NiCu2Al5 (Pmm2)

NiCu2Al5 was modelled from NiAg2Al5 (Pmm2; itself made from Al by substitution) by replacing Ag by Cu.

How was it computed?
The geometry is from PBEsol (VASP, 500 eV cutoff) under symmetry constraints. Values from the machine-learned potential PET-OMat-S follow a separate relaxation.

Computing times, on virtual CPUs of a shared server
Method | k-points | One run
PBEsol (VASP) | 13×10×4 | 2.7 min on 2 CPUs
r2SCAN (VASP) | 13×10×4 | 7.1 min on 4 CPUs
PET-OMat-S | n/a | under 1 s on 1 CPU
One run is the wall time to compute the 8-atom cell from scratch, at fixed geometry with those k-points, plus any analysis of its bands, orbitals and charges, which differs between methods.

The density of states is a broadened average over interpolated bands, and can be 20% or more from the value at the Fermi level itself. The properties listed below are for a state with no moment on Ni.

Where are the atoms?
The crystal is orthorhombic (Pmm2). Its primitive cell in JSON:
{"lattice_angstrom": [[-2.8172, 0.0, 0.0], [0.0, -3.6431, 0.0], [0.0, 0.0, 10.6838]], "species": ["Al", "Al", "Al", "Al", "Al", "Ni", "Cu", "Cu"], "fractional": [[0.0, 0.0, 0.9931], [0.5, 0.5, 0.1314], [0.0, 0.0, 0.2792], [0.5, 0.5, 0.6016], [0.0, 0.0, 0.7437], [0.0, 0.0, 0.5102], [0.5, 0.5, 0.3763], [0.5, 0.5, 0.8645]]}

What does the calculation predict?
Property | PBEsol | PET-OMat-S
Formation energy (eV/atom) | −0.173 | −0.184
Volume per atom (Å³) | 13.71 | 13.97
Bulk modulus (GPa) | n/a | 107
Density of states at E_F (states/eV per atom) | 0.38 | n/a

It has no band gap in PBEsol.

What is known of its stability?
At 0 K, PET-OMat-S finds no imaginary vibration in a supercell of 64 atoms.